Relaxed structures: LuScS2Br2

Sheets with different numbers of (001) layers were taken from layered LuScS2Br2, stacked as in the bulk. Indices refer to the conventional cell of the ordered crystal (Pmm2). Each sheet stands free in vacuum, and its atoms and in-plane lattice relaxed.

LuScS2Br2 (Pmm2), relaxed in rVV10:
{"group": "Pmm2", "cell": {"a": 3.881, "b": 5.224, "c": 7.933}, "sites": [["Br", "1b", 0, 0.5, 0.4918], ["Br", "1c", 0.5, 0, 0.7392], ["Lu", "1a", 0, 0, 0.9881], ["S", "1b", 0, 0.5, 0.0365], ["S", "1c", 0.5, 0, 0.223], ["Sc", "1d", 0.5, 0.5, 0.2569]]}

A sheet of LuScS2Br2 (Pmm2), 1 layer, relaxed in r2SCAN+D3(BJ):
6
Lattice="3.8337 0 0 0 5.1618 0 0 0 18.97" pbc="T T F"
Br 1.917 0 6.507
Lu 0 0 8.467
S 0 2.581 8.877
S 1.917 0 10.311
Sc 1.917 2.581 10.617
Br 0 2.581 12.469

A sheet of LuScS2Br2 (Pmm2), 1 layer, relaxed in rVV10:
6
Lattice="3.8675 0 0 0 5.2033 0 0 0 18.97" pbc="T T F"
Br 1.934 0 6.468
Lu 0 0 8.457
S 0 2.602 8.873
S 1.934 0 10.325
Sc 1.934 2.602 10.628
Br 0 2.602 12.499

A sheet of LuScS2Br2 (Pmm2), 2 layers, relaxed in r2SCAN+D3(BJ):
12
Lattice="3.8368 0 0 0 5.1689 0 0 0 26.9022" pbc="T T F"
Br 1.918 0 6.461
Lu 0 0 8.419
S 0 2.584 8.815
S 1.918 0 10.263
Sc 1.918 2.584 10.552
Br 0 2.584 12.393
Br 1.918 0 14.515
Lu 0 0 16.465
S 0 2.584 16.857
S 1.918 0 18.305
Sc 1.918 2.584 18.597
Br 0 2.584 20.448

A sheet of LuScS2Br2 (Pmm2), 2 layers, relaxed in rVV10:
12
Lattice="3.8739 0 0 0 5.2136 0 0 0 26.9022" pbc="T T F"
Br 1.937 0 6.46
Lu 0 0 8.446
S 0 2.607 8.848
S 1.937 0 10.313
Sc 1.937 2.607 10.598
Br 0 2.607 12.461
Br 1.937 0 14.439
Lu 0 0 16.419
S 0 2.607 16.815
S 1.937 0 18.281
Sc 1.937 2.607 18.57
Br 0 2.607 20.439
